Relaxed structures: TaCo2

In TaCo2, the spins of the Co atoms were started parallel, alternating in sign from one plane of Co to the next, or absent. The atoms, the lattice and the sizes of the moments relaxed in each state.

TaCo2 (Fd-3m), spins ferromagnetic, relaxed in PBEsol (VASP):
{"group": "Fd-3m", "origin": 2, "cell": {"a": 6.638}, "sites": [["Co", "16d", 0, 0, 0.5], ["Ta", "8a", 0.125, 0.125, 0.125]]}

TaCo2 (Fd-3m), spins ferromagnetic, relaxed in WC (Quantum ESPRESSO):
{"group": "Fd-3m", "origin": 2, "cell": {"a": 6.647}, "sites": [["Co", "16d", 0, 0, 0.5], ["Ta", "8a", 0.125, 0.125, 0.125]]}

TaCo2 (Fd-3m), spins ferromagnetic, relaxed in OFR2 (VASP):
{"group": "Fd-3m", "origin": 2, "cell": {"a": 6.639}, "sites": [["Co", "16d", 0, 0, 0.5], ["Ta", "8a", 0.125, 0.125, 0.125]]}

TaCo2 (Fd-3m), spins alternating (001) planes, relaxed in PBEsol (VASP):
{"group": "Fd-3m", "origin": 2, "cell": {"a": 6.635}, "sites": [["Co", "16c", 0, 0, 0], ["Ta", "8b", 0.125, 0.125, 0.625]]}

TaCo2 (Fd-3m), spins alternating (001) planes, relaxed in OFR2 (VASP):
{"group": "Fd-3m", "origin": 2, "cell": {"a": 6.635}, "sites": [["Co", "16c", 0, 0, 0], ["Ta", "8b", 0.125, 0.125, 0.625]]}

TaCo2 (Fd-3m), no spin, relaxed in PBEsol (VASP):
{"group": "Fd-3m", "origin": 2, "cell": {"a": 6.636}, "sites": [["Co", "16d", 0, 0, 0.5], ["Ta", "8a", 0.125, 0.125, 0.125]]}

TaCo2 (Fd-3m), no spin, relaxed in WC (Quantum ESPRESSO):
{"group": "Fd-3m", "origin": 2, "cell": {"a": 6.643}, "sites": [["Co", "16d", 0, 0, 0.5], ["Ta", "8a", 0.125, 0.125, 0.125]]}

TaCo2 (Fd-3m), no spin, relaxed in OFR2 (VASP):
{"group": "Fd-3m", "origin": 2, "cell": {"a": 6.636}, "sites": [["Co", "16d", 0, 0, 0.5], ["Ta", "8a", 0.125, 0.125, 0.125]]}
